Relaxed structures: Rh2S3

Hydrostatic pressure was applied to Rh2S3. The atoms and the lattice relaxed at each pressure.

Rh2S3 (R-3c), relaxed in r2SCAN (GPAW):
{"group": "R-3c", "cell": {"a": 5.991, "c": 15.868}, "sites": [["Rh", "12c", 0, 0, 0.1501], ["S", "18e", 0, 0.3005, 0.25]]}

Rh2S3 (R-3c), relaxed in vdW-DF (SIESTA):
{"group": "R-3c", "cell": {"a": 6.132, "c": 16.266}, "sites": [["Rh", "12c", 0, 0, 0.1504], ["S", "18e", 0, 0.3011, 0.75]]}

Rh2S3 (R-3c), at 1.5 GPa, relaxed in PBE (VASP):
{"group": "R-3c", "cell": {"a": 5.985, "c": 15.794}, "sites": [["Rh", "12c", 0, 0, 0.1497], ["S", "18e", 0, 0.2997, 0.25]]}

Rh2S3 (R-3c), at 1.5 GPa, relaxed in r2SCAN (GPAW):
{"group": "R-3c", "cell": {"a": 5.975, "c": 15.798}, "sites": [["Rh", "12c", 0, 0, 0.1499], ["S", "18e", 0, 0.3008, 0.75]]}

Rh2S3 (R-3c), at 1.5 GPa, relaxed in vdW-DF (SIESTA):
{"group": "R-3c", "cell": {"a": 6.111, "c": 16.175}, "sites": [["Rh", "12c", 0, 0, 0.1502], ["S", "18e", 0, 0.3013, 0.75]]}

Rh2S3 (R-3c), at 3 GPa, relaxed in PBE (VASP):
{"group": "R-3c", "cell": {"a": 5.97, "c": 15.719}, "sites": [["Rh", "12c", 0, 0, 0.1495], ["S", "18e", 0, 0.2999, 0.75]]}

Rh2S3 (R-3c), at 3 GPa, relaxed in r2SCAN (GPAW):
{"group": "R-3c", "cell": {"a": 5.96, "c": 15.73}, "sites": [["Rh", "12c", 0, 0, 0.1498], ["S", "18e", 0, 0.301, 0.25]]}

Rh2S3 (R-3c), at 3 GPa, relaxed in vdW-DF (SIESTA):
{"group": "R-3c", "cell": {"a": 6.094, "c": 16.089}, "sites": [["Rh", "12c", 0, 0, 0.15], ["S", "18e", 0, 0.3015, 0.25]]}

Rh2S3 (R-3c), at 6 GPa, relaxed in PBE (VASP):
{"group": "R-3c", "cell": {"a": 5.943, "c": 15.575}, "sites": [["Rh", "12c", 0, 0, 0.1492], ["S", "18e", 0, 0.3003, 0.25]]}

Rh2S3 (R-3c), at 6 GPa, relaxed in r2SCAN (GPAW):
{"group": "R-3c", "cell": {"a": 5.932, "c": 15.599}, "sites": [["Rh", "12c", 0, 0, 0.1495], ["S", "18e", 0, 0.3014, 0.25]]}

Rh2S3 (R-3c), at 6 GPa, relaxed in vdW-DF (SIESTA):
{"group": "R-3c", "cell": {"a": 6.059, "c": 15.93}, "sites": [["Rh", "12c", 0, 0, 0.1497], ["S", "18e", 0, 0.3019, 0.75]]}
